Relaxed structures: GeH4

The crystal structure of GeH4 was changed from P212121 to C2/c or Pmma. The composition was held, and the atoms and the lattice relaxed within each structure's symmetry.

GeH4 (P212121), relaxed in rev-vdW-DF2 (VASP):
{"group": "P2_12_12_1", "cell": {"a": 4.526, "b": 7.337, "c": 8.113}, "sites": [["Ge", "4a", 0.1513, 0.5079, 0.8585], ["H", "4a", 0.0368, 0.0409, 0.7963], ["H", "4a", 0.0498, 0.9426, 0.5009], ["H", "4a", 0.1145, 0.6376, 0.3218], ["H", "4a", 0.1962, 0.3136, 0.4085]]}

GeH4 (P212121), relaxed in r2SCAN+rVV10 (VASP):
{"group": "P2_12_12_1", "cell": {"a": 4.464, "b": 7.131, "c": 7.911}, "sites": [["Ge", "4a", 0.1555, 0.5109, 0.8558], ["H", "4a", 0.0329, 0.0519, 0.8009], ["H", "4a", 0.0457, 0.9299, 0.5067], ["H", "4a", 0.1002, 0.6295, 0.3111], ["H", "4a", 0.2022, 0.3076, 0.4181]]}

GeH4 (C2/c), unstable to distortion according to a learned potential, relaxed in rev-vdW-DF2 (VASP) (doubtful):
{"group": "C2/c", "cell": {"a": 6.796, "b": 8.233, "c": 4.729, "beta": 96.1}, "sites": [["Ge", "4e", 0, 0.3925, 0.75], ["H", "8f", 0.0027, 0.1028, 0.3301], ["H", "8f", 0.1396, 0.4598, 0.4126]]}

GeH4 (C2/c), unstable to distortion according to a learned potential, relaxed in r2SCAN+rVV10 (VASP):
{"group": "C2/c", "cell": {"a": 6.6, "b": 7.919, "c": 4.678, "beta": 97.14}, "sites": [["Ge", "4e", 0, 0.3906, 0.75], ["H", "8f", 0.0031, 0.1008, 0.3302], ["H", "8f", 0.1425, 0.4576, 0.4169]]}

GeH4 (Pmma), unstable to distortion according to a learned potential, relaxed in rev-vdW-DF2 (VASP):
{"group": "Pmma", "cell": {"a": 4.102, "b": 5.425, "c": 6.053}, "sites": [["Ge", "2f", 0.25, 0.5, 0.8889], ["H", "4k", 0.25, 0.0693, 0.3664], ["H", "4k", 0.25, 0.0721, 0.8867]]}
